Relaxed structures: MnCo2Ga3

In MnCo2Ga3, every Mn atom was replaced by Fe or Ni. Each began in the structure of MnCo2Ga3, and the atoms and the lattice relaxed within its symmetry.

MnCo2Ga3 (P4/mmm), spin-polarized, relaxed in LDA (GPAW):
{"group": "P4/mmm", "cell": {"a": 2.771, "c": 9.058}, "sites": [["Co", "2g", 0, 0, 0.3393], ["Ga", "1d", 0.5, 0.5, 0.5], ["Ga", "2h", 0.5, 0.5, 0.1776], ["Mn", "1a", 0, 0, 0]]}

MnCo2Ga3 (P4/mmm), spin-polarized, relaxed in MS1 (VASP) (doubtful):
{"group": "P4/mmm", "cell": {"a": 2.762, "c": 9.493}, "sites": [["Co", "2g", 0, 0, 0.3423], ["Ga", "1d", 0.5, 0.5, 0.5], ["Ga", "2h", 0.5, 0.5, 0.1828], ["Mn", "1a", 0, 0, 0]]}

FeCo2Ga3 (P4/mmm), spin-polarized, relaxed in LDA (GPAW):
{"group": "P4/mmm", "cell": {"a": 2.826, "c": 8.47}, "sites": [["Co", "2g", 0, 0, 0.3348], ["Fe", "1a", 0, 0, 0], ["Ga", "1d", 0.5, 0.5, 0.5], ["Ga", "2h", 0.5, 0.5, 0.1649]]}

NiCo2Ga3 (P4/mmm), relaxed in PBEsol (VASP):
{"group": "P4/mmm", "cell": {"a": 2.784, "c": 8.992}, "sites": [["Co", "2g", 0, 0, 0.3359], ["Ga", "1d", 0.5, 0.5, 0.5], ["Ga", "2h", 0.5, 0.5, 0.1705], ["Ni", "1a", 0, 0, 0]]}

NiCo2Ga3 (P4/mmm), relaxed in LDA (GPAW):
{"group": "P4/mmm", "cell": {"a": 2.772, "c": 8.872}, "sites": [["Co", "2g", 0, 0, 0.3353], ["Ga", "1d", 0.5, 0.5, 0.5], ["Ga", "2h", 0.5, 0.5, 0.1694], ["Ni", "1a", 0, 0, 0]]}

NiCo2Ga3 (P4/mmm), relaxed in MS1 (VASP):
{"group": "P4/mmm", "cell": {"a": 2.756, "c": 9.17}, "sites": [["Co", "2g", 0, 0, 0.3371], ["Ga", "1d", 0.5, 0.5, 0.5], ["Ga", "2h", 0.5, 0.5, 0.1714], ["Ni", "1a", 0, 0, 0]]}
